Relaxed structures: ThRhAl

The amount of Zn in ThRhAl was varied, by putting it in place of one Al atom in cells of 27 and 18 atoms. In each cell the atoms and the lattice relaxed.

Zn substituting for Al in ThRhAl (P-62m), 11.1% Zn, relaxed in r2SCAN:
27
Lattice="7.1464 -0.0121 4.1588 -3.5845 6.2085 4.1602 -3.5627 -6.195 4.1588" pbc="T T T"
Th -1.485 -2.599 2.07
Th 2.993 -0.013 2.07
Rh -0.033 0.057 2.106
Th -1.507 2.611 2.097
Al -2.762 -4.803 4.156
Al 0.809 -1.401 4.154
Al -1.626 -0.005 4.174
Al 5.54 -0.009 4.156
Al 0.818 1.406 4.174
Rh -3.584 1.997 4.169
Rh 0.063 4.102 4.169
Zn -2.766 4.792 4.164
Th 2.074 -3.593 6.235
Th -1.499 -2.61 6.237
Rh 0.001 -0.002 6.239
Th 3.01 -0.007 6.237
Th -1.507 2.611 6.226
Th -4.172 -0.01 6.25
Th 2.095 3.608 6.25
Rh 0.009 -4.127 8.318
Rh 3.569 -2.071 8.318
Al 0.811 -1.405 8.32
Al -1.627 0.006 8.308
Al 0.808 1.412 8.308
Rh -3.586 2.076 8.307
Rh -0.005 4.144 8.307
Rh -0.034 0.059 10.373

Zn substituting for Al in ThRhAl (P-62m), 11.1% Zn, relaxed in PBEsol:
27
Lattice="7.0652 -0.0108 4.1399 -3.5429 6.1365 4.1416 -3.5232 -6.124 4.1399" pbc="T T T"
Th -1.464 -2.564 2.059
Th 2.952 -0.014 2.059
Rh -0.031 0.054 2.097
Th -1.489 2.579 2.091
Al -2.72 -4.733 4.138
Al 0.81 -1.404 4.137
Al 5.459 -0.011 4.138
Rh -3.543 1.984 4.149
Rh 0.053 4.06 4.149
Zn -2.723 4.716 4.146
Al -1.629 -0.006 4.155
Al 0.82 1.408 4.155
Th 2.053 -3.556 6.207
Th -1.479 -2.576 6.209
Th -4.131 -0.012 6.224
Rh 0 0 6.21
Th 2.971 -0.007 6.209
Th -1.49 2.58 6.195
Th 2.076 3.571 6.224
Rh 0.01 -4.081 8.28
Rh 3.53 -2.049 8.28
Al 0.812 -1.406 8.28
Al -1.63 0.007 8.27
Al 0.809 1.415 8.27
Rh -3.544 2.051 8.27
Rh -0.005 4.094 8.27
Rh -0.031 0.054 10.326

Zn substituting for Al in ThRhAl (P-62m), 16.7% Zn, relaxed in r2SCAN:
{"group": "Amm2", "cell": {"a": 8.305, "b": 12.365, "c": 7.173}, "sites": [["Al", "2a", 0, 0, 0.2248], ["Al", "4d", 0, 0.1146, 0.8847], ["Al", "4e", 0.5, 0.1124, 0.8888], ["Rh", "4c", 0.2471, 0, 0.9912], ["Rh", "4d", 0, 0.1658, 0.498], ["Rh", "4e", 0.5, 0.1719, 0.5093], ["Th", "4c", 0.2508, 0, 0.5793], ["Th", "8f", 0.2509, 0.2083, 0.2107], ["Zn", "2b", 0.5, 0, 0.2299]]}

Zn substituting for Al in ThRhAl (P-62m), 16.7% Zn, relaxed in PBEsol:
{"group": "Amm2", "cell": {"a": 8.268, "b": 12.225, "c": 7.09}, "sites": [["Al", "2a", 0, 0, 0.2276], ["Al", "4d", 0, 0.1161, 0.883], ["Al", "4e", 0.5, 0.1137, 0.888], ["Rh", "4c", 0.247, 0, 0.9914], ["Rh", "4d", 0, 0.1659, 0.4984], ["Rh", "4e", 0.5, 0.171, 0.5081], ["Th", "4c", 0.2512, 0, 0.5795], ["Th", "8f", 0.2513, 0.2078, 0.2105], ["Zn", "2b", 0.5, 0, 0.2333]]}
